Relaxed structures: MnFe6

In MnFe6, every Fe atom was replaced by Co or Ni. Each began in the structure of MnFe6, and the atoms and the lattice relaxed within its symmetry.

MnNi6 (C2/m), held on the lattice of MnFe6, spin-polarized, relaxed in PBEsol:
{"group": "C2/m", "cell": {"a": 10.56, "b": 2.412, "c": 5.927, "beta": 112.11}, "sites": [["Mn", "2a", 0, 0, 0], ["Ni", "4i", 0.0694, 0.5, 0.7117], ["Ni", "4i", 0.1444, 0, 0.4274], ["Ni", "4i", 0.2141, 0.5, 0.1404]]}
